Crystal record: Ba2CaPb3O9 (P-3m1)

This crystal was modelled from Ba2SrTi3O9 (P-3m1; itself made from BaTiO3 by substitution) by replacing Sr by Ca, then replacing Ti by Pb.

Structure relaxed by r2SCAN in our DFT code. Also run on that structure: SCAN (VASP). Relaxed separately: PBEsol (our DFT code) and the machine-learned potential SevenNet-0.

Computing times, on virtual CPUs of a shared Intel Xeon (Granite Rapids) server
Method | k-points | One run
r2SCAN (our DFT code) | 6×6×5 | 52 s on 1 CPU
r2SCAN (VASP) | 6×6×5 | not given
PBEsol (our DFT code) | 6×6×5 | 26 s on 1 CPU
SCAN (VASP) | 6×6×5 | not given
HSE06 (our DFT code) | 4×4×3 | 2.9 min on 2 CPUs
SevenNet-0 | n/a | under 1 s on 1 CPU
One run is the wall time to compute the 15-atom cell from scratch, at fixed geometry with those k-points, plus any analysis of its bands, orbitals and charges, which differs between methods.

A machine-learned potential finds that this structure, once disturbed, distorts and gains at least 75 meV per atom. The density of states is a broadened average over interpolated bands, and can be 20% or more from the value at the Fermi level itself.

The crystal is trigonal, P-3m1 (No. 164), with a = 6.030 Å, c = 7.360 Å. Its sites are O 6i (0.1620, 0.3240, 0.324), 3e (0, 1/2, 0); Pb 2d (1/3, 2/3, 0.167), 1b (0, 0, 1/2); Ca 1a (0, 0, 0); Ba 2d (2/3, 1/3, 0.322).

Property | Method and value
Formation energy (eV/atom) | r2SCAN gives −1.812, PBEsol gives −1.667, SevenNet-0 gives −1.650
Volume per atom (Å³) | r2SCAN gives 15.45, PBEsol gives 15.40, SevenNet-0 gives 16.13
Density of states within 0.4 eV of E_F (states/eV per atom) | r2SCAN gives 0.26, PBEsol gives 0.39, SCAN gives 0.38

It has no band gap in r2SCAN, and the states at the Fermi level are mainly O p.

At 0 K, SevenNet-0 finds it unstable, with imaginary vibration at the zone centre (down to 183i cm⁻¹).